Relaxed structures from a DFT study of In on Dy's site in Dy2O3 (Ia-3)

They can include metastable forms and reference structures, such as a clean host or a free molecule. Learned potentials proposed many of the starting structures, and made any amorphous part.

A periodic cell (Dy31InO48), relaxed in r2SCAN:
80
Lattice="0 0 -10.5989 0 10.5989 0 10.5989 0 0" pbc="T T T"
Dy 7.964 2.285 -10.591
Dy 2.642 2.983 -10.59
O 3.815 1.377 -9.553
O 6.803 3.922 -9.56
O 1.493 6.684 -9.561
O 9.13 9.246 -9.606
O 9.602 1.466 -9.249
O 1.047 3.816 -9.225
O 6.346 6.802 -9.234
O 4.239 9.107 -9.231
O 6.684 1.04 -9.106
O 3.928 4.254 -9.1
O 9.228 6.36 -9.108
O 1.351 9.604 -9.135
Dy 5.307 2.649 -8.293
Dy 0.009 7.965 -8.315
Dy 2.982 0.011 -7.958
Dy 2.306 5.309 -7.952
Dy 7.61 5.303 -7.956
Dy 8.312 10.59 -7.967
Dy 0.009 2.644 -7.619
Dy 5.293 7.953 -7.614
O 1.375 1.048 -6.785
O 9.23 4.252 -6.805
O 3.924 6.348 -6.794
O 6.675 9.556 -6.808
O 4.254 1.501 -6.672
O 6.348 3.806 -6.676
O 1.04 6.804 -6.678
O 9.556 9.103 -6.687
O 9.105 1.37 -6.361
O 6.791 6.673 -6.352
O 1.499 3.928 -6.347
O 3.796 9.231 -6.349
Dy -0.001 -0.001 -5.302
Dy 5.298 0 -5.303
Dy 2.649 2.307 -5.293
Dy 7.952 2.989 -5.307
Dy 5.299 5.3 -5.302
Dy 10.597 5.299 -5.302
Dy 2.644 7.611 -5.297
Dy 7.947 8.291 -5.309
O 6.8 1.367 -4.255
O 3.806 3.926 -4.252
O 9.098 6.669 -4.258
O 1.492 9.228 -4.242
O 1.04 1.495 -3.916
O 9.556 3.793 -3.925
O 4.248 6.792 -3.928
O 6.342 9.098 -3.932
O 3.923 1.041 -3.796
O 6.672 4.249 -3.809
O 1.365 6.346 -3.799
O 9.221 9.551 -3.818
Dy 5.302 2.645 -2.99
Dy 10.585 7.956 -2.985
Dy 8.289 5.291 -2.654
Dy 2.284 0.009 -2.636
Dy 2.986 5.295 -2.648
Dy 7.615 10.586 -2.645
Dy 10.588 2.633 -2.288
Dy 5.291 7.949 -2.311
O 9.246 0.994 -1.468
O 1.368 4.239 -1.496
O 6.668 6.342 -1.503
O 3.912 9.557 -1.498
O 6.359 1.493 -1.373
O 4.251 3.797 -1.37
O 9.549 6.782 -1.379
O 0.995 9.132 -1.355
O 6.781 9.222 -1.05
O 1.465 1.351 -0.997
O 9.101 3.913 -1.044
O 3.793 6.676 -1.043
In -0.001 0 -0.002
Dy 5.298 0 -0.004
Dy 5.298 5.3 -0.002
Dy 10.597 5.298 -0.003
Dy 7.954 7.615 -0.015
Dy 2.633 8.313 -0.011

A periodic cell (Dy31InO48, charge +2), relaxed in r2SCAN:
80
Lattice="0 0 -10.5989 0 10.5989 0 10.5989 0 0" pbc="T T T"
Dy 2.634 2.99 -10.587
Dy 0.01 5.284 -10.595
Dy 2.916 8.106 -10.544
O 1.292 9.539 -9.714
O 3.812 1.377 -9.57
O 6.799 3.931 -9.55
O 9.125 9.332 -9.602
O 1.528 6.674 -9.522
O 9.503 1.576 -9.223
O 1.045 3.809 -9.215
O 6.322 6.806 -9.241
O 4.26 9.112 -9.17
O 6.663 1.051 -9.116
O 3.93 4.264 -9.119
O 9.226 6.397 -9.093
Dy 10.569 7.928 -8.364
Dy 5.307 2.67 -8.299
Dy 8.28 0.022 -7.929
Dy 3.073 0.068 -7.932
Dy 2.32 5.293 -7.93
Dy 7.605 5.306 -7.947
Dy 0.002 2.658 -7.601
Dy 5.311 7.931 -7.574
O 1.363 0.949 -6.867
O 9.226 4.254 -6.814
O 3.916 6.358 -6.775
O 6.676 9.56 -6.796
O 4.24 1.464 -6.702
O 6.347 3.8 -6.681
O 1.034 6.835 -6.687
O 9.588 9.109 -6.709
O 9.135 1.358 -6.316
O 1.49 3.904 -6.339
O 6.81 6.668 -6.339
O 3.772 9.243 -6.331
Dy 2.647 2.301 -5.302
Dy 7.951 2.987 -5.305
Dy 0.002 5.298 -5.333
Dy 5.299 5.29 -5.308
Dy 2.643 7.619 -5.269
Dy 7.963 8.299 -5.333
Dy 0.009 10.587 -5.273
Dy 5.306 10.581 -5.291
O 6.782 1.365 -4.274
O 3.807 3.894 -4.282
O 9.133 6.696 -4.245
O 6.354 9.09 -3.958
O 1.502 9.211 -4.011
O 1.069 1.5 -3.93
O 9.553 3.821 -3.948
O 4.243 6.772 -3.943
O 3.913 1.029 -3.78
O 6.678 4.257 -3.804
O 1.353 6.326 -3.808
O 9.233 9.529 -3.801
Dy 5.31 2.651 -3.005
Dy 10.525 7.861 -3.022
Dy 2.993 5.253 -2.683
Dy 8.287 5.289 -2.653
Dy 7.592 10.591 -2.679
Dy 2.362 0.073 -2.59
Dy 5.328 7.919 -2.36
Dy 10.586 2.689 -2.342
O 9.184 1.08 -1.544
O 1.365 4.253 -1.495
O 6.708 6.356 -1.499
O 3.907 9.478 -1.48
O 6.324 1.484 -1.383
O 4.243 3.763 -1.383
O 9.579 6.821 -1.354
O 3.873 6.588 -1.107
O 6.784 9.23 -1.073
O 1.383 1.356 -0.994
O 9.1 3.945 -1.048
O 1.052 9.144 -0.634
Dy 5.319 0.009 -0.01
In 10.359 0.259 -0.016
Dy 7.89 2.351 -0.02
Dy 5.338 5.252 -0.032
Dy 7.933 7.644 -0.013

A periodic cell (Dy31InO48, charge -2), relaxed in r2SCAN:
80
Lattice="0 0 -10.5989 0 10.5989 0 10.5989 0 0" pbc="T T T"
Dy 5.323 0 -10.583
Dy 0.025 5.313 -10.597
Dy 7.962 7.606 -10.577
Dy 2.683 8.258 -10.557
O 6.793 3.921 -9.555
O 3.799 1.369 -9.539
O 1.52 6.637 -9.54
O 9.424 1.592 -9.17
O 1.065 3.787 -9.228
O 6.342 6.763 -9.219
O 4.321 9.113 -9.2
O 8.852 9.056 -9.247
O 6.649 1.054 -9.089
O 3.946 4.255 -9.098
O 9.24 6.275 -9.101
O 1.439 9.412 -8.999
Dy 5.3 2.641 -8.289
Dy 10.574 7.96 -8.261
Dy 2.318 5.285 -7.955
Dy 7.618 5.277 -7.956
Dy 2.98 10.575 -7.959
Dy 8.269 0.038 -7.924
Dy 10.587 2.636 -7.628
Dy 5.339 7.956 -7.601
O 1.378 1.053 -6.809
O 9.227 4.249 -6.783
O 3.95 6.337 -6.802
O 6.674 9.564 -6.756
O 4.264 1.494 -6.666
O 6.352 3.792 -6.655
O 1.053 6.777 -6.675
O 9.586 9.105 -6.598
O 9.122 1.393 -6.288
O 1.506 3.927 -6.345
O 6.82 6.663 -6.337
O 3.824 9.215 -6.346
Dy 0.009 0.011 -5.283
Dy 2.65 2.304 -5.308
Dy 7.971 2.993 -5.265
Dy 0.008 5.301 -5.311
Dy 5.314 5.301 -5.293
Dy 2.652 7.604 -5.318
Dy 7.969 8.3 -5.284
Dy 5.295 10.592 -5.293
O 6.772 1.376 -4.27
O 3.804 3.938 -4.256
O 9.108 6.664 -4.266
O 1.501 9.227 -4.33
O 1.062 1.505 -3.961
O 9.581 3.841 -3.931
O 4.271 6.809 -3.93
O 6.343 9.094 -3.93
O 3.932 1.036 -3.818
O 6.677 4.257 -3.787
O 1.389 6.325 -3.837
O 9.233 9.554 -3.786
Dy 5.288 2.639 -2.991
Dy 0.034 7.948 -2.99
Dy 7.619 0.022 -2.647
Dy 3.008 5.331 -2.638
Dy 8.315 5.31 -2.636
Dy 2.345 10.556 -2.634
Dy 0.055 2.669 -2.334
Dy 5.325 7.96 -2.294
O 9.056 1.365 -1.77
O 1.38 8.817 -1.554
O 1.407 4.316 -1.482
O 6.681 6.332 -1.501
O 4.014 9.579 -1.488
O 6.281 1.494 -1.367
O 4.265 3.817 -1.381
O 9.567 6.81 -1.373
O 1.637 1.443 -1.199
O 9.121 4.001 -1.015
O 3.858 6.664 -1.027
O 6.823 9.224 -1.04
In 10.414 10.405 -0.172
Dy 7.974 2.333 -0.038
Dy 2.653 2.974 -0.02
Dy 5.317 5.285 -0.002

A periodic cell (Dy31InO48, charge -1, atomic moments summing to 0.8 μB), relaxed in r2SCAN:
80
Lattice="0 0 -10.5989 0 10.5989 0 10.5989 0 0" pbc="T T T"
Dy 7.962 7.607 -10.593
Dy 2.654 8.283 -10.588
O 6.797 3.924 -9.558
O 1.507 6.654 -9.555
O 3.812 1.371 -9.55
O 9.039 9.178 -9.473
O 9.498 1.553 -9.192
O 1.058 3.798 -9.225
O 6.351 6.783 -9.226
O 4.287 9.104 -9.221
O 6.667 1.041 -9.101
O 3.941 4.255 -9.099
O 9.233 6.316 -9.106
O 1.416 9.484 -9.042
Dy 5.308 2.643 -8.294
Dy 10.597 7.953 -8.287
Dy 8.296 0.008 -7.954
Dy 2.315 5.295 -7.953
Dy 7.618 5.287 -7.955
Dy 2.996 10.59 -7.954
Dy 0.004 2.641 -7.612
Dy 5.319 7.952 -7.608
O 1.384 1.046 -6.797
O 9.234 4.252 -6.789
O 3.941 6.341 -6.8
O 6.681 9.555 -6.787
O 4.267 1.497 -6.668
O 6.353 3.796 -6.667
O 1.05 6.783 -6.671
O 9.568 9.098 -6.653
O 9.116 1.374 -6.322
O 1.509 3.927 -6.341
O 6.809 6.664 -6.344
O 3.82 9.221 -6.343
Dy 2.655 2.302 -5.301
Dy 7.964 2.987 -5.29
Dy 0.009 5.295 -5.301
Dy 5.308 5.296 -5.3
Dy 2.653 7.605 -5.309
Dy 7.963 8.29 -5.299
Dy 0.01 10.595 -5.299
Dy 5.308 10.595 -5.3
O 6.796 1.37 -4.258
O 3.808 3.928 -4.255
O 9.106 6.663 -4.26
O 1.502 9.22 -4.281
O 1.053 1.494 -3.942
O 9.568 3.809 -3.928
O 4.264 6.796 -3.932
O 6.349 9.094 -3.933
O 3.937 1.037 -3.812
O 6.677 4.251 -3.8
O 1.383 6.338 -3.813
O 9.233 9.547 -3.801
Dy 5.299 2.64 -2.991
Dy 0.016 7.949 -2.989
Dy 7.62 0.003 -2.647
Dy 3 5.306 -2.644
Dy 8.303 5.297 -2.646
Dy 2.321 10.584 -2.642
Dy 0.021 2.641 -2.313
Dy 5.31 7.95 -2.306
O 9.19 1.124 -1.572
O 1.387 4.275 -1.491
O 6.676 6.337 -1.502
O 3.956 9.556 -1.496
O 6.328 1.49 -1.375
O 4.265 3.807 -1.375
O 9.559 6.795 -1.375
O 1.137 9.024 -1.419
O 1.568 1.404 -1.113
O 9.112 3.943 -1.04
O 3.822 6.668 -1.04
O 6.808 9.221 -1.049
Dy 7.967 2.308 -0.011
Dy 2.654 2.983 -0.006
Dy 0.009 5.297 0
Dy 5.309 5.295 -0.001
In 0.005 10.591 -0.003
Dy 5.31 10.596 0

A periodic cell (Dy31InO48), relaxed in r2SCAN:
80
Lattice="0 0 -10.5989 0 10.5989 0 10.5989 0 0" pbc="T T T"
Dy 0.019 0.017 -10.585
Dy 5.289 0.008 -10.588
Dy 2.642 2.987 -10.596
Dy 7.95 7.614 -10.596
Dy 2.657 8.307 -10.587
O 6.79 3.929 -9.559
O 1.497 6.682 -9.555
O 9.121 9.233 -9.556
O 3.76 1.358 -9.535
O 9.551 1.502 -9.227
O 1.04 3.81 -9.23
O 6.335 6.805 -9.226
O 4.248 9.129 -9.205
O 6.671 1.046 -9.106
O 3.923 4.254 -9.106
O 9.226 6.355 -9.097
O 1.411 9.591 -9.069
Dy 5.289 2.641 -8.296
Dy 0.017 7.961 -8.29
In 2.988 0 -7.951
Dy 8.293 0.001 -7.951
Dy 2.305 5.299 -7.952
Dy 7.605 5.298 -7.952
Dy 0.015 2.639 -7.615
Dy 5.288 7.957 -7.606
O 1.412 1.01 -6.835
O 9.227 4.245 -6.804
O 3.923 6.344 -6.797
O 6.671 9.551 -6.799
O 4.248 1.471 -6.698
O 6.335 3.794 -6.677
O 1.04 6.79 -6.674
O 9.551 9.098 -6.676
O 3.761 9.241 -6.368
O 9.123 1.366 -6.345
O 1.497 3.917 -6.349
O 6.791 6.67 -6.347
Dy 2.657 2.292 -5.315
Dy 7.949 2.985 -5.307
Dy 5.295 5.298 -5.304
Dy 10.597 5.293 -5.303
Dy 2.643 7.611 -5.308
Dy 7.948 8.289 -5.3
Dy 0.021 10.581 -5.317
Dy 5.289 10.592 -5.316
O 6.788 1.366 -4.265
O 3.8 3.921 -4.262
O 9.104 6.671 -4.256
O 1.495 9.219 -4.244
O 1.045 1.494 -3.948
O 9.549 3.801 -3.932
O 4.251 6.799 -3.931
O 6.338 9.103 -3.932
O 3.927 1.041 -3.811
O 6.67 4.252 -3.808
O 1.369 6.341 -3.806
O 9.229 9.557 -3.811
Dy 5.296 2.648 -2.996
Dy 10.598 7.949 -2.987
Dy 2.308 0 -2.653
Dy 7.606 0 -2.651
Dy 2.991 5.299 -2.652
Dy 8.287 5.3 -2.652
Dy -0.001 2.649 -2.316
Dy 5.296 7.953 -2.308
O 9.229 1.042 -1.493
O 1.368 4.258 -1.499
O 6.67 6.348 -1.496
O 3.925 9.559 -1.491
O 6.338 1.497 -1.372
O 4.251 3.801 -1.372
O 9.548 6.798 -1.372
O 1.045 9.105 -1.356
O 1.495 1.378 -1.06
O 9.104 3.928 -1.048
O 3.8 6.679 -1.042
O 6.788 9.232 -1.039
Dy 7.948 2.309 -0.003
Dy 5.295 5.303 -0.001
Dy 10.596 5.306 -0.001

A periodic cell (Dy31InO48, charge +2), relaxed in r2SCAN:
80
Lattice="0 0 -10.5989 0 10.5989 0 10.5989 0 0" pbc="T T T"
Dy 7.959 7.622 -10.595
O 6.786 3.932 -9.552
O 3.788 1.355 -9.547
O 1.488 6.801 -9.503
O 9.169 9.231 -9.545
O 9.505 1.532 -9.253
O 1.036 3.847 -9.246
O 6.335 6.815 -9.227
O 4.187 9.102 -9.221
O 6.658 1.041 -9.1
O 3.921 4.264 -9.113
O 9.226 6.35 -9.075
O 1.191 10.092 -8.534
Dy 5.303 2.675 -8.304
Dy 10.539 7.905 -8.217
In 3.307 0 -7.948
Dy 8.294 0 -7.948
Dy 2.309 5.301 -7.949
Dy 7.595 5.299 -7.95
Dy 10.536 2.695 -7.681
Dy 5.302 7.923 -7.593
O 1.19 0.505 -7.364
O 9.226 4.251 -6.821
O 3.921 6.334 -6.782
O 6.657 9.556 -6.799
O 4.186 1.497 -6.675
O 6.335 3.784 -6.67
O 1.036 6.753 -6.651
O 9.505 9.066 -6.644
O 9.17 1.368 -6.35
O 1.488 3.798 -6.397
O 6.787 6.666 -6.346
O 3.789 9.244 -6.349
Dy 7.959 2.977 -5.302
Dy 0.005 5.273 -5.281
Dy 5.319 5.305 -5.295
Dy 2.649 7.605 -5.294
Dy 7.935 8.26 -5.285
Dy 10.554 10.515 -5.266
Dy 5.326 10.586 -5.271
Dy 2.739 2.378 -5.224
O 6.811 1.362 -4.26
O 3.813 3.929 -4.242
O 9.133 6.665 -4.249
O 1.493 9.215 -4.217
O 1.069 1.488 -4.043
O 9.553 3.793 -3.936
O 4.261 6.797 -3.931
O 6.353 9.113 -3.926
O 3.953 1.062 -3.78
O 6.684 4.252 -3.807
O 1.381 6.333 -3.797
O 9.245 9.543 -3.797
Dy 5.337 2.657 -2.966
Dy 0.014 7.929 -2.958
Dy 2.33 0.001 -2.649
Dy 7.622 0 -2.649
Dy 3.003 5.299 -2.648
Dy 8.296 5.3 -2.649
Dy 0.014 2.67 -2.339
Dy 5.337 7.942 -2.332
O 9.244 1.055 -1.501
O 1.38 4.266 -1.501
O 6.684 6.347 -1.492
O 3.952 9.537 -1.518
O 6.353 1.486 -1.373
O 4.262 3.803 -1.367
O 9.553 6.805 -1.362
O 1.07 9.11 -1.254
O 1.492 1.384 -1.08
O 3.813 6.671 -1.054
O 9.132 3.933 -1.049
O 6.811 9.236 -1.04
Dy 2.74 8.223 -0.072
Dy 5.325 0.013 -0.028
Dy 10.553 0.082 -0.032
Dy 7.934 2.338 -0.013
Dy 2.649 2.993 -0.003
Dy 0.003 5.326 -0.016
Dy 5.318 5.294 -0.002

A periodic cell (Dy31InO48, charge -2), relaxed in r2SCAN:
80
Lattice="0 0 -10.5989 0 10.5989 0 10.5989 0 0" pbc="T T T"
Dy 7.945 2.29 -10.596
Dy 5.295 5.311 -10.583
Dy 2.657 8.273 -10.597
Dy 5.309 10.559 -10.576
O 4.033 1.54 -9.847
O 6.802 3.915 -9.561
O 1.507 6.623 -9.57
O 9.053 9.213 -9.552
O 4.397 8.889 -9.377
O 9.569 1.49 -9.228
O 1.041 3.798 -9.224
O 6.388 6.755 -9.213
O 1.252 9.402 -9.238
O 6.707 1.024 -9.096
O 3.926 4.282 -9.096
O 9.237 6.315 -9.12
Dy 5.288 2.615 -8.317
Dy 10.583 7.922 -8.295
Dy 2.311 5.298 -7.948
Dy 7.601 5.296 -7.948
In 2.908 10.581 -7.942
Dy 8.303 10.597 -7.947
Dy 10.588 2.668 -7.599
Dy 5.292 7.977 -7.583
O 9.239 4.278 -6.778
O 3.927 6.32 -6.798
O 6.705 9.568 -6.798
O 1.253 1.184 -6.65
O 6.389 3.843 -6.684
O 1.042 6.798 -6.67
O 9.569 9.104 -6.665
O 4.409 1.72 -6.506
O 9.053 1.382 -6.342
O 1.508 3.969 -6.326
O 6.801 6.679 -6.335
O 4.004 9.084 -6.092
Dy 5.307 0.039 -5.321
Dy 10.593 0.026 -5.284
Dy 2.659 2.32 -5.298
Dy 7.939 3.002 -5.3
Dy 0.009 5.306 -5.295
Dy 5.294 5.282 -5.314
Dy 2.67 7.601 -5.288
Dy 7.944 8.304 -5.298
O 9.093 6.67 -4.255
O 1.486 9.229 -4.271
O 6.83 1.394 -4.22
O 3.805 3.942 -4.233
O 1.042 1.486 -3.868
O 9.559 3.805 -3.921
O 4.267 6.766 -3.916
O 6.375 9.11 -3.918
O 3.933 1.051 -3.77
O 6.672 4.263 -3.799
O 1.365 6.344 -3.787
O 9.227 9.548 -3.793
Dy 5.304 2.643 -2.976
Dy 0.001 7.956 -3.001
Dy 2.311 -0.001 -2.646
Dy 2.998 5.3 -2.649
Dy 8.295 5.296 -2.649
Dy 7.613 10.597 -2.648
Dy 0 2.638 -2.296
Dy 5.304 7.953 -2.32
O 9.228 1.044 -1.501
O 1.364 4.254 -1.515
O 6.673 6.332 -1.498
O 3.933 9.541 -1.524
O 6.38 1.485 -1.383
O 4.268 3.836 -1.387
O 9.559 6.789 -1.377
O 1.042 9.109 -1.425
O 3.807 6.655 -1.063
O 6.831 9.199 -1.08
O 1.484 1.369 -1.023
O 9.092 3.924 -1.042
Dy 2.67 2.999 -0.012
Dy 0.008 5.288 -0.002
Dy 7.941 7.593 0.001
Dy 10.596 10.571 -0.007

A periodic cell (Dy31InO48, charge -1, atomic moments summing to 0.8 μB), relaxed in r2SCAN:
80
Lattice="0 0 -10.5989 0 10.5989 0 10.5989 0 0" pbc="T T T"
Dy 5.292 5.305 -10.594
Dy 2.648 8.292 -10.594
Dy 5.293 10.586 -10.584
O 3.874 1.428 -9.66
O 6.797 3.927 -9.564
O 1.496 6.655 -9.563
O 9.083 9.224 -9.557
O 4.308 9.019 -9.286
O 9.555 1.497 -9.23
O 1.039 3.804 -9.23
O 6.356 6.782 -9.222
O 1.319 9.498 -9.161
O 6.685 1.04 -9.105
O 3.923 4.268 -9.104
O 9.227 6.336 -9.11
Dy 5.289 2.633 -8.305
Dy 10.595 7.944 -8.293
In 2.955 0.003 -7.955
Dy 8.293 0.001 -7.951
Dy 2.304 5.299 -7.951
Dy 7.599 5.299 -7.952
Dy 10.595 2.655 -7.609
Dy 5.288 7.967 -7.598
O 9.227 4.263 -6.793
O 3.923 6.332 -6.799
O 6.685 9.559 -6.799
O 1.32 1.097 -6.742
O 6.356 3.819 -6.681
O 1.038 6.794 -6.673
O 9.555 9.102 -6.672
O 4.31 1.584 -6.616
O 9.084 1.375 -6.344
O 1.497 3.943 -6.34
O 6.796 6.673 -6.34
O 3.87 9.174 -6.247
Dy 0 0.003 -5.3
Dy 5.292 0.014 -5.32
Dy 2.648 2.306 -5.308
Dy 7.941 2.995 -5.305
Dy 0 5.301 -5.301
Dy 5.293 5.294 -5.308
Dy 2.653 7.608 -5.3
Dy 7.942 8.297 -5.3
O 3.798 3.932 -4.251
O 9.095 6.671 -4.257
O 1.486 9.224 -4.258
O 6.806 1.383 -4.243
O 1.037 1.491 -3.91
O 9.55 3.803 -3.928
O 4.255 6.786 -3.925
O 6.351 9.105 -3.927
O 3.924 1.048 -3.795
O 6.668 4.258 -3.804
O 1.363 6.343 -3.797
O 9.222 9.552 -3.801
Dy 5.295 2.645 -2.991
Dy 10.594 7.954 -2.996
Dy 2.303 0 -2.651
Dy 7.602 0 -2.652
Dy 2.99 5.299 -2.652
Dy 8.288 5.3 -2.652
Dy 10.595 2.646 -2.307
Dy 5.296 7.954 -2.313
O 9.221 1.048 -1.504
O 1.363 4.257 -1.508
O 6.668 6.34 -1.5
O 3.924 9.551 -1.509
O 6.352 1.495 -1.378
O 4.256 3.814 -1.379
O 9.551 6.794 -1.375
O 1.038 9.107 -1.393
O 3.798 6.667 -1.054
O 6.806 9.216 -1.061
O 1.485 1.375 -1.045
O 9.095 3.928 -1.048
Dy 7.943 2.301 -0.003
Dy 2.654 2.992 -0.005
Dy -0.001 5.297 -0.003
Dy 7.941 7.605 -0.001
Dy 0 10.595 -0.003

A periodic cell (Dy31InO48, charge +2), relaxed in r2SCAN:
80
Lattice="0 0 -10.5989 0 10.5989 0 10.5989 0 0" pbc="T T T"
Dy 5.315 0.028 -10.598
Dy 0.024 5.284 -10.577
Dy 5.347 5.276 -10.594
Dy 7.972 7.652 -10.596
Dy 7.909 2.347 -10.518
Dy 2.685 3.006 -10.549
Dy 2.857 8.195 -10.439
In 0.107 0.127 -10.314
O 9.179 9.293 -9.57
O 3.832 1.369 -9.535
O 6.834 3.907 -9.53
O 1.516 6.658 -9.549
O 9.572 1.528 -9.256
O 1.061 3.811 -9.201
O 6.366 6.798 -9.225
O 4.335 9.096 -9.197
O 1.446 9.533 -9.229
O 6.668 1.038 -9.104
O 3.964 4.264 -9.07
O 9.242 6.364 -9.108
Dy 0.015 7.936 -8.304
Dy 5.306 2.651 -8.249
Dy 3.018 0.019 -7.926
Dy 2.327 5.295 -7.913
Dy 7.63 5.306 -7.928
Dy 8.287 10.585 -7.933
Dy 0.022 2.673 -7.582
Dy 5.318 7.915 -7.569
O 1.378 1.023 -6.819
O 9.243 4.259 -6.779
O 3.924 6.344 -6.755
O 6.671 9.549 -6.795
O 4.254 1.485 -6.659
O 6.367 3.795 -6.655
O 1.051 6.808 -6.657
O 9.575 9.104 -6.709
O 9.121 1.365 -6.359
O 1.506 3.923 -6.324
O 6.791 6.642 -6.346
O 3.782 9.223 -6.335
Dy 7.933 8.278 -5.357
Dy 10.593 -0.001 -5.305
Dy 2.667 2.319 -5.298
Dy 7.966 2.977 -5.293
Dy 0.021 5.296 -5.284
Dy 5.307 5.282 -5.282
Dy 2.642 7.611 -5.251
Dy 5.284 10.584 -5.3
O 6.788 1.344 -4.264
O 3.825 3.902 -4.231
O 9.099 6.677 -4.239
O 1.478 9.218 -4.114
O 9.133 9.533 -3.96
O 1.073 1.526 -3.932
O 9.583 3.794 -3.909
O 4.247 6.768 -3.903
O 6.308 9.067 -3.936
O 3.921 1.029 -3.754
O 6.7 4.24 -3.787
O 1.352 6.353 -3.761
Dy 10.451 7.957 -3.061
Dy 5.335 2.648 -2.981
Dy 7.561 10.5 -2.73
Dy 2.285 0.093 -2.65
Dy 3.002 5.279 -2.644
Dy 8.305 5.267 -2.638
Dy 0.08 2.682 -2.314
Dy 5.282 7.91 -2.298
O 9.546 0.613 -1.74
O 10.483 9.993 -1.735
O 1.399 4.233 -1.481
O 6.713 6.349 -1.487
O 6.49 1.474 -1.384
O 4.294 3.767 -1.35
O 9.611 6.811 -1.357
O 3.743 9.485 -1.433
O 9.138 3.816 -1.063
O 6.735 9.214 -1.061
O 3.848 6.623 -1.013
O 1.485 1.365 -0.913

A periodic cell (Dy63InO96), relaxed in r2SCAN:
160
Lattice="-10.5989 -10.5989 0 -10.5989 0 -10.5989 0 -10.5989 -10.5989" pbc="T T T"
O -12.066 -11.952 -20.199
O -14.849 -14.394 -19.828
O -17.269 -16.94 -19.697
Dy -12.887 -10.608 -18.563
Dy -13.588 -15.892 -18.55
Dy -15.901 -13.248 -18.205
Dy -10.584 -7.956 -18.21
O -17.272 -14.851 -17.39
O -14.521 -11.642 -17.402
O -9.221 -9.552 -17.387
O -16.94 -19.697 -17.269
O -14.852 -17.39 -17.272
O -11.642 -12.097 -17.282
O -12.096 -9.229 -16.96
O -19.697 -17.269 -16.94
O -14.402 -14.523 -16.945
Dy -13.249 -18.205 -15.901
Dy -15.896 -15.896 -15.896
Dy -18.55 -13.587 -15.892
Dy -13.25 -12.906 -15.902
Dy -10.596 -10.596 -15.902
Dy -7.948 -8.292 -15.894
O -17.39 -17.271 -14.851
O -12.097 -14.527 -14.854
O -9.106 -11.972 -14.854
O -14.4 -9.228 -14.855
O -14.394 -19.828 -14.849
O -11.643 -17.403 -14.52
O -16.945 -14.402 -14.523
O -14.854 -12.097 -14.527
O -9.555 -9.103 -14.523
O -11.644 -6.799 -14.529
O -14.523 -16.945 -14.402
O -9.228 -14.855 -14.4
O -19.828 -14.849 -14.394
O -11.971 -11.643 -14.409
O -6.669 -9.553 -14.397
Dy -15.892 -18.55 -13.587
Dy -10.601 -13.249 -13.591
Dy -18.205 -15.901 -13.249
Dy -12.906 -15.901 -13.249
Dy -13.591 -10.601 -13.249
Dy -8.293 -10.6 -13.248
Dy -2.987 -10.612 -13.242
Dy -12.905 -5.302 -13.25
Dy -10.608 -18.562 -12.887
Dy -15.901 -13.25 -12.906
Dy -5.303 -13.25 -12.905
Dy -10.598 -7.949 -12.905
O -11.952 -20.199 -12.066
O -9.229 -16.96 -12.095
O -14.527 -14.855 -12.096
O -17.282 -11.643 -12.098
O -6.674 -11.642 -12.094
O -11.971 -9.556 -12.096
O -9.226 -6.343 -12.092
O -11.643 -14.409 -11.971
O -20.199 -12.067 -11.952
O -9.557 -12.096 -11.971
O -14.854 -9.106 -11.972
O -4.238 -9.102 -11.968
O -6.342 -6.796 -11.968
O -11.646 -3.809 -11.976
O -12.098 -17.283 -11.642
O -17.402 -14.521 -11.642
O -6.8 -14.529 -11.644
O -14.409 -11.971 -11.643
O -3.81 -11.977 -11.646
O -9.101 -9.226 -11.641
O -12.094 -6.674 -11.642
Dy -7.956 -18.211 -10.584
Dy -10.596 -15.903 -10.596
Dy -13.249 -13.591 -10.6
Dy -18.563 -12.887 -10.608
Dy -7.949 -12.905 -10.598
Dy -15.903 -10.596 -10.596
Dy -10.599 -10.598 -10.598
Dy -5.295 -10.602 -10.601
Dy -13.249 -8.293 -10.599
Dy -2.635 -8.311 -10.591
Dy -7.948 -7.606 -10.597
Dy -10.601 -5.295 -10.601
Dy -5.299 -5.299 -10.598
Dy -13.242 -2.987 -10.611
O -9.104 -14.524 -9.555
O -12.096 -11.971 -9.556
O -17.387 -9.221 -9.552
O -6.789 -9.227 -9.555
O -14.398 -6.669 -9.554
O -3.795 -6.677 -9.555
O -9.1 -3.914 -9.555
O -9.552 -17.388 -9.221
O -14.855 -14.4 -9.228
O -16.96 -12.096 -9.229
O -6.344 -12.092 -9.226
O -11.641 -9.101 -9.226
O -0.999 -9.131 -9.244
O -9.555 -6.789 -9.226
O -11.972 -14.854 -9.105
O -9.226 -11.642 -9.101
O -14.524 -9.555 -9.103
O -3.915 -9.555 -9.1
O -6.671 -6.343 -9.101
O -11.969 -4.238 -9.102
O -9.245 -0.999 -9.131
Dy -10.599 -13.249 -8.293
Dy -15.895 -7.948 -8.292
Dy -5.296 -7.948 -8.291
Dy -10.592 -2.635 -8.31
Dy -18.211 -10.584 -7.956
Dy -8.292 -15.895 -7.948
Dy -12.905 -10.598 -7.949
Dy -7.606 -10.597 -7.948
Dy -8.292 -5.296 -7.948
Dy -2.992 -5.297 -7.948
Dy -10.597 -7.948 -7.606
Dy -5.306 -2.647 -7.61
O -14.529 -11.643 -6.799
O -9.227 -9.555 -6.788
O -11.969 -6.342 -6.797
O -1.369 -6.349 -6.803
O -6.674 -4.252 -6.795
O -9.554 -14.398 -6.669
O -11.642 -12.094 -6.674
O -6.343 -9.101 -6.67
O -4.253 -6.795 -6.674
O -9.555 -3.795 -6.677
O -6.797 -11.969 -6.342
O -12.092 -9.226 -6.343
O -9.101 -6.67 -6.343
O -3.808 -3.926 -6.346
O -6.803 -1.369 -6.349
Dy -13.25 -12.906 -5.303
Dy -10.601 -10.601 -5.295
Dy -5.299 -10.598 -5.299
Dy -7.948 -8.292 -5.296
Dy -2.648 -7.61 -5.305
Dy -10.599 -5.299 -5.298
Dy -5.301 -5.301 -5.301
Dy 0 -5.299 -5.299
Dy -7.949 -2.992 -5.297
Dy -5.299 0.001 -5.298
O -6.795 -6.674 -4.253
O -1.501 -3.928 -4.257
O -9.102 -11.968 -4.238
O -9.555 -9.1 -3.914
O -6.346 -3.808 -3.926
O -4.257 -1.501 -3.928
O -11.977 -11.646 -3.809
O -6.677 -9.555 -3.795
O -3.926 -6.346 -3.808
Dy -10.612 -13.242 -2.987
Dy -5.297 -7.949 -2.992
Dy -8.311 -10.591 -2.635
Dy -7.61 -5.306 -2.648
O -3.929 -4.257 -1.5
O -6.349 -6.803 -1.369
O -9.131 -9.245 -0.999
Dy -5.299 -5.299 0.001
In 0.001 0.001 0
